Tetragonal Zr3V3C5N from first principles

This crystal was built from Ti3V3C5N (P4/mmm; itself made from TiC by substitution) by replacing Ti by Zr.

Method
We optimised the atoms and lattice with plane-wave r2SCAN in our DFT code, keeping the symmetry. For comparison we relaxed it with the hybrid HSE06 (our DFT code) and PBEsol (our DFT code).

Computing times, on virtual CPUs of a shared AMD EPYC server
Method | k-points | One run
r2SCAN (our DFT code) | 12×12×3 | 2 min on 1 CPU
r2SCAN (VASP) | 12×12×3 | not given
PBEsol (our DFT code) | 12×12×3 | 67 s on 1 CPU
mTASK (VASP) | 12×12×3 | not given
r2SCAN+D3(BJ) (our DFT code) | 12×12×3 | 65 s on 1 CPU
HSE06 (our DFT code) | 11×11×3 | 44 s on 12 CPUs
HSE12 (our DFT code) | 11×11×3 | 51 s on 12 CPUs
PBEsol+DMFT (w2dynamics) | 12×12×4 | not given
One run is the wall time to compute the 12-atom cell from scratch, at fixed geometry with those k-points, plus any analysis of its bands, orbitals and charges, which differs between methods. DMFT's k-points and times are for primitive cells, which can have fewer atoms, and one run covers its bands and all the iterations of its loop.

r2SCAN tends to overstate a metal's moments. The formation energy's elemental references include diamond-cubic C. HSE06 tends to make a metal's bands too wide and its moments too large, so a GGA is often nearer to measurement. The density of states is a broadened average over interpolated bands, and can be 20% or more from the value at the Fermi level itself. The spins were started parallel, and another order may lie lower.

Structure
The crystal is tetragonal (P4/mmm). Its primitive cell in POSCAR format:
Zr3V3C5N
1.0
3.1849 0 0
0 3.1849 0
0 0 13.2094
C N Zr V
5 1 3 3
Direct
0 0 0
0.5 0.5 0.1673
0 0 0.3359
0 0 0.6641
0.5 0.5 0.8327
0.5 0.5 0.5
0.5 0.5 0
0.5 0.5 0.3357
0.5 0.5 0.6643
0 0 0.8341
0 0 0.1659
0 0 0.5

Properties
Property | Method and value
Formation energy (eV/atom) | r2SCAN gives −0.730, PBEsol gives −0.633
Spin moment per atom (μB) | r2SCAN gives 0.19, HSE06 gives 0.24, PBEsol gives 0.03
Volume per atom (Å³) | r2SCAN gives 11.17, PBEsol gives 10.79
Density of states within 0.4 eV of E_F (states/eV per atom) | r2SCAN gives 0.43, HSE06 gives 0.25, PBEsol gives 0.53

It has no band gap in r2SCAN, and the states at the Fermi level are mainly V d. It has none in HSE06 or HSE12 either. Dynamical mean-field theory (PBEsol+DMFT in w2dynamics; U = 5.8 eV and J = 0.64 eV on V d; a static U of 6 eV on N p) describes the paramagnet at 600 K. Such results depend on U and J, and some true Mott insulators stay metals. The paramagnet is a metal whose quasiparticles are damped, so its mass enhancement is rough. It has a mass enhancement of 2.2 and unscreened d moments of up to 1.3 μB.

Stability
At 0 K, the machine-learned potential MACE-MPA-0 finds it unstable, with imaginary vibration at the zone centre (down to 63i cm⁻¹).